Cubic Co3TlN from first principles

Co3TlN was modelled from Ti3TlN (Pm-3m) by replacing Ti by Co.

Method
PBE: plane-wave DFT (VASP), gave the structure
PET-OMat-S: machine-learned potential, relaxed for itself

Computing times, on virtual CPUs of a shared server
Method | k-points | One run
PBE (VASP) | 8×8×8 | 1.7 min on 1 CPU
PET-OMat-S | n/a | under 1 s on 1 CPU
One run is the wall time to compute the 5-atom cell from scratch, at fixed geometry with those k-points, plus any analysis of its bands, orbitals and charges, which differs between methods.

The density of states is a broadened average over interpolated bands, and can be 20% or more from the value at the Fermi level itself. Bulk Co3TlN was computed with parallel spins. At its relaxed geometry under PBE, the lower of two antiparallel starts ends about 50 meV per magnetic atom higher, and no other order was tried.

Properties
Property | PBE | PET-OMat-S
Formation energy (eV/atom) | 0.167 | 0.141
Spin moment per atom (μB) | 0.59 | n/a
Volume per atom (Å³) | 11.73 | 11.77
Bulk modulus (GPa) | 186 | 181
Density of states at E_F (states/eV per atom) | 0.66 | n/a
Shear modulus (GPa) | 81 | 76
Debye temperature from elasticity (K) | 395 | 382

It has no band gap in PBE, and the states at the Fermi level are mainly Co d.

Stability
At 0 K, PET-OMat-S finds no imaginary vibration in a supercell of 40 atoms. In PBE it is unstable against its elements.

Structure
data_Co3TlN
_symmetry_space_group_name_H-M 'Pm-3m'
_symmetry_Int_Tables_number 221
_cell_length_a 3.886
_cell_length_b 3.886
_cell_length_c 3.886
_cell_angle_alpha 90
_cell_angle_beta 90
_cell_angle_gamma 90
loop_
_atom_site_label
_atom_site_fract_x
_atom_site_fract_y
_atom_site_fract_z
N1 0.5 0.5 0.5
Co1 0 0.5 0.5
Tl1 0 0 0